Crystal record: HgPbBi2 (P3m1)

HgPbBi2 was built from CdSiBi2 (P3m1; itself made from GaN by substitution) by replacing Cd by Hg, then replacing Si by Pb.

We optimised the atoms and lattice with plane-wave PBEsol in GPAW, keeping the symmetry. For comparison we relaxed it with the machine-learned potential PET-MAD-S 1.6.

Computing times, on virtual CPUs of a shared server
Method | k-points | One run
PBEsol (GPAW) | 10×10×5 | 2.8 min on 2 CPUs
r2SCAN (GPAW) | 10×10×5 | 2.5 min on 6 CPUs
PET-MAD-S 1.6 | n/a | under 1 s on 1 CPU
One run is the wall time to compute the 4-atom cell from scratch, at fixed geometry with those k-points, plus any analysis of its bands, orbitals and charges, which differs between methods.

A machine-learned potential finds that this structure, once disturbed, distorts and gains at least 67 meV per atom. The density of states is a broadened average over interpolated bands, and can be 20% or more from the value at the Fermi level itself. The Fermi velocity is from interpolated bands, which at times puts it 10 to 20% too low.

Property | PBEsol | PET-MAD-S 1.6
Formation energy (eV/atom) | 0.213 | 0.155
Volume per atom (Å³) | 38.59 | 39.95
Bulk modulus (GPa) | n/a | 34
Density of states at E_F (states/eV per atom) | 0.33 | n/a
Mean Fermi velocity (10⁵ m/s) | 4.1 | n/a

It has no band gap in PBEsol.

At 0 K, PET-MAD-S 1.6 finds a vibration that is very soft or unstable. In PBEsol it is unstable against its elements.

data_HgPbBi2
_symmetry_space_group_name_H-M 'P3m1'
_symmetry_Int_Tables_number 156
_cell_length_a 4.856
_cell_length_b 4.856
_cell_length_c 7.559
_cell_angle_alpha 90
_cell_angle_beta 90
_cell_angle_gamma 120
loop_
_atom_site_label
_atom_site_fract_x
_atom_site_fract_y
_atom_site_fract_z
Pb1 0.3333 0.6667 0.521
Hg1 0 0 0.9514
Bi1 0.3333 0.6667 0.921
Bi2 0 0 0.3565